Relaxed structures: MgH2

Films of MgH2 with (100) faces were cut to different thicknesses. Each has the bulk's composition, and bare surfaces. The in-plane lattice was held at the bulk's, and all atoms relaxed.

The (100) surface of MgH2 (P42/mnm), 6.7 Å film, relaxed in PBEsol:
9
Lattice="4.476 0 0 0 3.0081 0 0 0 19.2167" pbc="T T F"
H 3.774 1.504 6.386
Mg 4.38 0 7.347
H 1.011 1.504 8.139
H 3.184 0 8.806
Mg 2.238 1.504 9.608
H 1.292 0 10.411
H 3.465 1.504 11.078
Mg 0.096 0 11.869
H 0.702 1.504 12.831

The (100) surface of MgH2 (P42/mnm), 11.2 Å film, relaxed in PBEsol:
15
Lattice="4.476 0 0 0 3.0081 0 0 0 23.6859" pbc="T T F"
H 3.789 1.504 6.37
Mg 4.379 0 7.338
H 1.002 1.504 8.144
H 3.179 0 8.789
Mg 2.23 1.504 9.606
H 1.346 0 10.457
H 3.581 1.504 10.989
Mg 0 0 11.843
H 0.895 1.504 12.697
H 3.13 0 13.229
Mg 2.246 1.504 14.08
H 1.297 0 14.897
H 3.474 1.504 15.542
Mg 0.097 0 16.347
H 0.687 1.504 17.316

The (100) surface of MgH2 (P42/mnm), 15.6 Å film, relaxed in PBEsol:
21
Lattice="4.476 0 0 0 3.0081 0 0 0 28.1551" pbc="T T F"
H 3.79 1.504 6.34
Mg 4.376 0 7.312
H 0.999 1.504 8.12
H 3.174 0 8.761
Mg 2.228 1.504 9.583
H 1.347 0 10.44
H 3.584 1.504 10.966
Mg 4.473 0 11.827
H 0.892 1.504 12.69
H 3.128 0 13.213
Mg 2.238 1.504 14.078
H 1.348 0 14.942
H 3.585 1.504 15.465
Mg 0.003 0 16.328
H 0.892 1.504 17.19
H 3.129 0 17.715
Mg 2.248 1.504 18.572
H 1.302 0 19.394
H 3.477 1.504 20.035
Mg 0.1 0 20.843
H 0.686 1.504 21.815

The (100) surface of MgH2 (P42/mnm), 20.1 Å film, relaxed in PBEsol:
27
Lattice="4.476 0 0 0 3.0081 0 0 0 32.6243" pbc="T T F"
H 3.785 1.504 6.362
Mg 4.376 0 7.329
H 0.999 1.504 8.136
H 3.177 0 8.78
Mg 2.229 1.504 9.596
H 1.349 0 10.453
H 3.585 1.504 10.973
Mg 4.472 0 11.833
H 0.886 1.504 12.697
H 3.122 0 13.208
Mg 2.238 1.504 14.073
H 1.356 0 14.941
H 3.594 1.504 15.443
Mg 0 0 16.312
H 0.882 1.504 17.181
H 3.12 0 17.683
Mg 2.238 1.504 18.551
H 1.354 0 19.417
H 3.59 1.504 19.927
Mg 0.004 0 20.791
H 0.891 1.504 21.651
H 3.127 0 22.171
Mg 2.247 1.504 23.028
H 1.299 0 23.844
H 3.477 1.504 24.488
Mg 0.1 0 25.295
H 0.691 1.504 26.263
